Relaxed structures: Sr2HgPBi

One point defect at a time was put into Sr2HgPBi: Sr vacancy (3-fold site); P-on-Hg antisite; Bi vacancy. The perfect cell has 30 atoms. Its lattice was held, and the atoms relaxed.

A neutral Sr vacancy (3-fold site) in Sr2HgPBi (P21/m), 30-atom cell, relaxed in r2SCAN:
29
Lattice="7.9647 -4.5922 -0.0153 -2.6807 4.5922 9.0246 -7.9647 -9.1844 0.0153" pbc="T T T"
Sr -1.736 -12.674 0.22
Sr -1.821 -8.039 0.207
Sr -1.704 -3.402 0.227
P 0.813 -8.027 1.618
P -7.199 -7.853 1.736
P 0.815 -3.599 1.69
Hg -4.865 -8.18 2.288
Hg 3.167 -8.032 2.319
Hg 3.154 -3.354 2.265
Bi -3.001 -10.32 2.723
Bi -3.103 -5.77 2.677
Bi 4.906 -5.727 2.673
Sr 0.518 -1.152 3.359
Sr 0.403 -5.798 3.616
Sr -7.499 -5.667 3.683
Sr -3.12 -3.442 5.446
Sr 4.843 -3.422 5.444
Sr -3.146 -8.053 5.474
Bi 0.384 -3.425 6.296
Bi 0.322 1.113 6.347
Bi -7.594 -3.437 6.465
Hg -5.827 -1.135 6.649
Hg 2.176 -1.096 6.568
Hg -5.897 -5.795 6.737
P -3.526 -5.737 7.403
P 4.466 -1.158 7.385
P -3.492 -1.149 7.4
Sr -0.909 -5.748 8.833
Sr -0.87 -1.135 8.813

A neutral Sr vacancy (3-fold site) in Sr2HgPBi (P21/m), 30-atom cell, relaxed in PBEsol (doubtful: it relaxed to a cell whose proportions differ from the given one's by over 8%):
29
Lattice="7.8189 -4.5506 0.0346 -2.5755 4.5506 8.8898 -7.8189 -9.1013 -0.0346" pbc="T T T"
Sr -1.737 -12.556 0.176
Sr -1.811 -7.971 0.172
Sr -1.707 -3.372 0.177
P 0.754 -7.952 1.615
P -7.123 -7.766 1.673
P 0.745 -3.578 1.672
Hg -4.794 -8.053 2.242
Hg 3.089 -7.966 2.337
Hg 3.074 -3.352 2.27
Bi -3.02 -5.71 2.609
Bi -2.97 -10.225 2.655
Bi 4.821 -5.678 2.662
Sr 0.542 -1.139 3.319
Sr 0.431 -5.75 3.601
Sr -7.375 -5.61 3.614
Sr -3.003 -3.41 5.341
Sr -3.075 -7.973 5.355
Sr 4.795 -3.398 5.38
Bi 0.455 -3.387 6.223
Bi 0.388 1.095 6.281
Bi -7.438 -3.421 6.376
Hg -5.652 -1.156 6.52
Hg 2.245 -1.096 6.481
Hg -5.711 -5.724 6.587
P -3.36 -5.683 7.277
P -3.332 -1.141 7.278
P 4.527 -1.145 7.32
Sr -0.817 -5.677 8.737
Sr -0.776 -1.138 8.711

A neutral P-on-Hg antisite in Sr2HgPBi (P21/m), 30-atom cell, relaxed in r2SCAN:
30
Lattice="7.9647 -4.5922 -0.0153 -2.6807 4.5922 9.0246 -7.9647 -9.1844 0.0153" pbc="T T T"
Sr -1.89 -8.009 0.225
Sr -1.733 -3.451 0.238
Sr 6.112 -3.506 0.232
P -7.173 -8.01 1.648
P 0.766 -8.031 1.608
P 0.867 -3.435 1.609
Hg 3.16 -8.011 2.227
Hg -4.795 -8.099 2.31
Hg 3.205 -3.436 2.391
Bi -3.012 -10.335 2.725
Bi 4.914 -5.762 2.713
Bi -3.106 -5.736 2.669
Sr 0.485 -1.153 3.538
Sr 0.372 -5.731 3.552
Sr -7.199 -5.702 3.698
Sr -3.247 -8.037 5.44
Sr -3.325 -3.482 5.417
Sr -2.974 1.156 5.479
Bi 0.292 -3.434 6.32
Bi 0.295 -7.933 6.395
P -5.714 -5.709 6.46
Bi 0.646 1.171 6.458
Hg 2.179 -1.311 6.677
Hg -5.881 -1.088 6.705
P -3.761 -5.766 7.429
P -3.509 -1.161 7.387
P 4.529 -1.162 7.407
Sr -8.758 -5.718 8.8
Sr -1.04 -5.731 8.793
Sr -0.915 -1.156 8.82

A neutral P-on-Hg antisite in Sr2HgPBi (P21/m), 30-atom cell, relaxed in PBEsol (doubtful: it relaxed to a cell whose proportions differ from the given one's by over 8%):
30
Lattice="7.8189 -4.5506 0.0346 -2.5755 4.5506 8.8898 -7.8189 -9.1013 -0.0346" pbc="T T T"
Sr -1.889 -7.938 0.181
Sr 5.975 -3.473 0.233
Sr -1.719 -3.421 0.204
P 0.7 -7.961 1.598
P -7.079 -7.938 1.58
P 0.828 -3.4 1.585
Hg 3.077 -7.929 2.22
Hg -4.723 -8.043 2.265
Hg 3.139 -3.396 2.4
Bi -3.06 -5.685 2.621
Bi -2.919 -10.243 2.665
Bi 4.831 -5.712 2.703
Sr 0.388 -5.673 3.514
Sr 0.49 -1.143 3.502
Sr -7.021 -5.656 3.624
Sr -3.15 -7.962 5.343
Sr -3.265 -3.457 5.318
Sr -2.854 1.137 5.378
Bi 0.324 -3.4 6.235
Bi 0.361 -7.858 6.317
P -5.597 -5.633 6.405
Bi 0.679 1.134 6.361
Hg 2.225 -1.308 6.577
Hg -5.695 -1.052 6.563
P -3.601 -5.71 7.311
P -3.349 -1.156 7.27
P 4.55 -1.154 7.337
Sr -8.501 -5.67 8.637
Sr -0.958 -5.673 8.688
Sr -0.817 -1.146 8.712

A neutral Bi vacancy in Sr2HgPBi (P21/m), 30-atom cell, relaxed in r2SCAN:
29
Lattice="7.9647 -4.5922 -0.0153 -2.6807 4.5922 9.0246 -7.9647 -9.1844 0.0153" pbc="T T T"
Sr -1.755 -12.602 0.304
Sr -1.712 -8.109 0.268
Sr -1.83 -3.366 0.281
P 0.954 -8.086 1.584
P -7.031 -8.009 1.617
P 0.778 -3.477 1.627
Hg -4.51 -7.435 2.118
Hg 3.161 -3.348 2.292
Hg -4.62 -4.145 2.619
Bi -3.177 -10.208 2.672
Bi 4.694 -5.822 2.741
Sr 0.296 -10.343 3.479
Sr 0.415 -1.095 3.517
Sr 1.043 -5.833 3.555
Sr -3.296 -8.102 5.447
Sr 4.766 -3.445 5.475
Sr -3.089 -3.347 5.525
Bi 0.273 -8.028 6.238
Bi 0.415 -3.461 6.264
Bi 0.33 1.15 6.289
Hg -5.938 -5.696 6.591
Hg 2.065 -1.126 6.688
Hg -5.927 -1.23 6.85
P -3.581 -5.746 7.303
P 4.423 -1.135 7.439
P -3.573 -1.117 7.536
Sr -0.987 -5.751 8.695
Sr -0.878 -1.176 8.804
Sr -0.888 3.47 8.815

A neutral Bi vacancy in Sr2HgPBi (P21/m), 30-atom cell, relaxed in PBEsol (doubtful: it relaxed to a cell whose proportions differ from the given one's by over 8%):
29
Lattice="7.8189 -4.5506 0.0346 -2.5755 4.5506 8.8898 -7.8189 -9.1013 -0.0346" pbc="T T T"
Sr -1.82 -3.333 0.234
Sr -1.741 -12.492 0.279
Sr -1.711 -8.025 0.255
P -6.918 -7.935 1.539
P 0.918 -8.012 1.559
P 0.727 -3.453 1.598
Hg -4.47 -7.346 2.171
Hg 3.092 -3.361 2.287
Bi -3.168 -10.103 2.623
Hg -4.592 -4.098 2.629
Bi 4.61 -5.809 2.735
Sr 0.275 -10.253 3.437
Sr 0.972 -5.783 3.511
Sr 0.454 -1.091 3.473
Sr -3.182 -7.998 5.349
Sr 4.693 -3.418 5.412
Sr -2.991 -3.33 5.443
Bi 0.328 -7.958 6.157
Bi 0.484 -3.423 6.171
Bi 0.374 1.144 6.193
Hg -5.738 -5.65 6.404
Hg 2.12 -1.095 6.58
Hg -5.728 -1.218 6.685
P -3.431 -5.692 7.222
P -3.406 -1.105 7.423
P 4.452 -1.118 7.363
Sr -0.88 -5.691 8.585
Sr -0.769 -1.167 8.692
Sr -0.774 3.431 8.706
